Relaxed structures: Tl2ZrF6

In Tl2ZrF6, one Tl atom in 6 was replaced by Cd or In. All runs used one cell of 27 atoms, in which the atoms and the lattice relaxed.

Tl2ZrF6 (P-3m1), relaxed in r2SCAN (VASP):
{"group": "P-3m1", "cell": {"a": 6.111, "c": 4.787}, "sites": [["F", "6i", 0.1587, 0.3174, 0.2347], ["Tl", "2d", "1/3", "2/3", 0.6666], ["Zr", "1a", 0, 0, 0]]}

Cd substituting for Tl in Tl2ZrF6 (P-3m1), 1 in 6, spin-polarized, relaxed in r2SCAN (VASP):
{"group": "R3", "cell": {"a": 10.555, "c": 14.421}, "sites": [["Cd", "3a", 0, 0, 0.1866], ["F", "9b", 0.0005, 0.8305, 0.0779], ["F", "9b", 0.0034, 0.5072, 0.589], ["F", "9b", 0.0048, 0.8257, 0.7445], ["F", "9b", 0.1558, 0.6713, 0.0846], ["F", "9b", 0.159, 0.8256, 0.2575], ["F", "9b", 0.1603, 0.8231, 0.5902], ["Tl", "3a", 0, 0, 0.5581], ["Tl", "3a", 0, 0, 0.8858], ["Tl", "9b", 0.0047, 0.3336, 0.4462], ["Zr", "9b", 0.0037, 0.6688, 0.9996]]}

Cd substituting for Tl in Tl2ZrF6 (P-3m1), 1 in 6, spin-polarized, relaxed in PBEsol (GPAW):
{"group": "R3", "cell": {"a": 10.497, "c": 14.564}, "sites": [["Cd", "3a", 0, 0, 0.1818], ["F", "9b", 0.0061, 0.8218, 0.4172], ["F", "9b", 0.0109, 0.8351, 0.0766], ["F", "9b", 0.0182, 0.8324, 0.7434], ["F", "9b", 0.1646, 0.8209, 0.9231], ["F", "9b", 0.1649, 0.8159, 0.5902], ["F", "9b", 0.1659, 0.8195, 0.2594], ["Tl", "3a", 0, 0, 0.5547], ["Tl", "3a", 0, 0, 0.8823], ["Tl", "9b", 0, 0.3359, 0.1174], ["Zr", "9b", 0.0027, 0.6676, 0.9996]]}

Cd substituting for Tl in Tl2ZrF6 (P-3m1), 1 in 6, spin-polarized, relaxed in HSE06 (VASP):
{"group": "R3", "cell": {"a": 10.808, "c": 14.923}, "sites": [["Cd", "3a", 0, 0, 0.5072], ["F", "9b", 0.0008, 0.8281, 0.4086], ["F", "9b", 0.0038, 0.5133, 0.9252], ["F", "9b", 0.0119, 0.8248, 0.0769], ["F", "9b", 0.1491, 0.6692, 0.4146], ["F", "9b", 0.1571, 0.8165, 0.5939], ["F", "9b", 0.1584, 0.8188, 0.925], ["Tl", "3a", 0, 0, 0.2104], ["Tl", "3a", 0, 0, 0.8797], ["Tl", "9b", 0.0025, 0.3338, 0.7919], ["Zr", "9b", 0.0008, 0.6657, 0.0001]]}

In substituting for Tl in Tl2ZrF6 (P-3m1), 1 in 6, relaxed in r2SCAN (VASP):
{"group": "R3", "cell": {"a": 10.589, "c": 14.413}, "sites": [["F", "9b", 0.005, 0.8265, 0.0781], ["F", "9b", 0.0055, 0.5099, 0.9223], ["F", "9b", 0.1545, 0.6696, 0.4158], ["F", "9b", 0.1589, 0.8225, 0.5902], ["F", "9b", 0.1611, 0.8256, 0.9231], ["F", "9b", 0.1641, 0.6687, 0.0778], ["In", "3a", 0, 0, 0.5325], ["Tl", "3a", 0, 0, 0.2203], ["Tl", "3a", 0, 0, 0.8901], ["Tl", "9b", 0.0002, 0.3391, 0.4454], ["Zr", "9b", 0.0009, 0.6657, 0.9997]]}

In substituting for Tl in Tl2ZrF6 (P-3m1), 1 in 6, relaxed in PBEsol (GPAW):
{"group": "R3", "cell": {"a": 10.506, "c": 14.516}, "sites": [["F", "9b", 0.0038, 0.5095, 0.5896], ["F", "9b", 0.0046, 0.8264, 0.7442], ["F", "9b", 0.1555, 0.67, 0.0814], ["F", "9b", 0.1591, 0.8239, 0.2578], ["F", "9b", 0.1598, 0.825, 0.59], ["F", "9b", 0.1634, 0.6685, 0.7433], ["In", "3a", 0, 0, 0.1984], ["Tl", "3a", 0, 0, 0.5543], ["Tl", "3a", 0, 0, 0.8853], ["Tl", "9b", 0.0048, 0.3336, 0.448], ["Zr", "9b", 0.0001, 0.6656, 0.6664]]}

In substituting for Tl in Tl2ZrF6 (P-3m1), 1 in 6, relaxed in HSE06 (VASP):
{"group": "R3", "cell": {"a": 10.816, "c": 14.864}, "sites": [["F", "9b", 0.0066, 0.5152, 0.9245], ["F", "9b", 0.0067, 0.823, 0.0768], ["F", "9b", 0.1508, 0.6706, 0.4129], ["F", "9b", 0.1549, 0.8174, 0.5925], ["F", "9b", 0.1571, 0.8222, 0.9244], ["F", "9b", 0.1618, 0.67, 0.075], ["In", "3a", 0, 0, 0.5238], ["Tl", "3a", 0, 0, 0.2134], ["Tl", "3a", 0, 0, 0.8808], ["Tl", "9b", 0.005, 0.3339, 0.7881], ["Zr", "9b", 0.0019, 0.6668, 0.9999]]}
